Relaxed structures: AuSn

In AuSn, every Sn atom was replaced by Mg, Zn or Ag. Each began in the structure of AuSn, and the atoms and the lattice relaxed within its symmetry.

AuSn (P63/mmc), relaxed in PBE+rVV10L (VASP):
{"group": "P6_3/mmc", "cell": {"a": 4.377, "c": 5.619}, "sites": [["Au", "2a", 0, 0, 0], ["Sn", "2d", "1/3", "2/3", 0.75]]}

AuMg (P63/mmc), relaxed in PBE (Quantum ESPRESSO):
{"group": "P6_3/mmc", "cell": {"a": 4.243, "c": 5.468}, "sites": [["Au", "2a", 0, 0, 0], ["Mg", "2d", "1/3", "2/3", 0.75]]}

AuZn (P63/mmc), relaxed in PBE (Quantum ESPRESSO):
{"group": "P6_3/mmc", "cell": {"a": 4.027, "c": 5.463}, "sites": [["Au", "2a", 0, 0, 0], ["Zn", "2d", "1/3", "2/3", 0.75]]}

AuAg (P63/mmc), unstable to distortion according to a learned potential, relaxed in PBE (Quantum ESPRESSO):
{"group": "P6_3/mmc", "cell": {"a": 4.237, "c": 5.488}, "sites": [["Ag", "2d", "1/3", "2/3", 0.75], ["Au", "2a", 0, 0, 0]]}

AuAg (P63/mmc), unstable to distortion according to a learned potential, relaxed in PBE+rVV10L (VASP):
{"group": "P6_3/mmc", "cell": {"a": 4.201, "c": 5.482}, "sites": [["Ag", "2d", "1/3", "2/3", 0.75], ["Au", "2a", 0, 0, 0]]}

AuAg (P63/mmc), held on the lattice of AuSn, relaxed in PBE (Quantum ESPRESSO):
{"group": "P6_3/mmc", "cell": {"a": 4.408, "c": 5.655}, "sites": [["Ag", "2d", "1/3", "2/3", 0.75], ["Au", "2a", 0, 0, 0]]}
